Crystal record: Ti3Ru5 (P-6m2)

Ti3Ru5 was built from Mo3Ru5 (P-6m2; itself made from Ru by substitution) by replacing Mo by Ti.

We optimised the atoms and lattice with plane-wave r2SCAN in our DFT code, keeping the symmetry. We then ran the hybrid HSE06 (our DFT code) on the result. For comparison we relaxed it with PBEsol (our DFT code) and the machine-learned potential PET-OMAD-S.

Computing times, on virtual CPUs of a shared Intel Xeon server
Method | k-points | One run
r2SCAN (our DFT code) | 15×15×2 | 1.7 min on 1 CPU
PBEsol (our DFT code) | 15×15×2 | 51 s on 1 CPU
r2SCAN-L (VASP) | 15×15×2 | not given
MS2 (VASP) | 15×15×2 | not given
HSE06 (our DFT code) | 12×12×2 | 79 s on 6 CPUs
PET-OMAD-S | n/a | under 1 s on 1 CPU
One run is the wall time to compute the 8-atom cell from scratch, at fixed geometry with those k-points, plus any analysis of its bands, orbitals and charges, which differs between methods.

A machine-learned potential finds that this structure, once disturbed, distorts and gains at least 97 meV per atom. HSE06 tends to make a metal's bands too wide and its moments too large, so a GGA is often nearer to measurement. The density of states is a broadened average over interpolated bands, and can be 20% or more from the value at the Fermi level itself.

Property | Method and value
Formation energy (eV/atom) | r2SCAN gives −0.132, PBEsol gives −0.115, PET-OMAD-S gives −0.131
Volume per atom (Å³) | r2SCAN gives 14.46, PBEsol gives 14.17, PET-OMAD-S gives 14.13
Density of states at E_F (states/eV per atom) | r2SCAN gives 1.23, HSE06 gives 0.94, PBEsol gives 1.24
Highest phonon at Γ (cm⁻¹) | PBEsol gives 276, PET-OMAD-S gives 265

It has no band gap in r2SCAN, and the states at the Fermi level are mainly Ru d and Ti d. It has none in HSE06 either.

At 0 K, PBEsol finds it unstable, with imaginary vibration at the zone centre (down to 91i cm⁻¹).

The crystal is hexagonal (P-6m2). Its primitive cell in fractional coordinates:
a, b, c = 2.83, 2.83, 16.682 Å; α, β, γ = 90°, 90°, 120°
Ti 0.6667 0.3333 0
Ti 0.6667 0.3333 0.2458
Ti 0.6667 0.3333 0.7542
Ru 0.3333 0.6667 0.8766
Ru 0.3333 0.6667 0.1234
Ru 0.3333 0.6667 0.3766
Ru 0.6667 0.3333 0.5
Ru 0.3333 0.6667 0.6234